Relaxed structures: MgZrF6

Hydrostatic pressure was applied to MgZrF6. The atoms and the lattice relaxed at each pressure.

MgZrF6 (Fm-3m), at 5 GPa, relaxed in PBE (VASP):
{"group": "Fm-3m", "cell": {"a": 7.902}, "sites": [["F", "24e", 0, 0, 0.2465], ["Mg", "4a", 0, 0, 0], ["Zr", "4b", 0, 0, 0.5]]}

MgZrF6 (Fm-3m), at 10 GPa, relaxed in PBE (VASP):
{"group": "Fm-3m", "cell": {"a": 7.784}, "sites": [["F", "24e", 0, 0, 0.245], ["Mg", "4a", 0, 0, 0], ["Zr", "4b", 0, 0, 0.5]]}

MgZrF6 (Fm-3m), at 20 GPa, relaxed in PBE (VASP):
{"group": "Fm-3m", "cell": {"a": 7.603}, "sites": [["F", "24e", 0, 0, 0.2431], ["Mg", "4a", 0, 0, 0], ["Zr", "4b", 0, 0, 0.5]]}
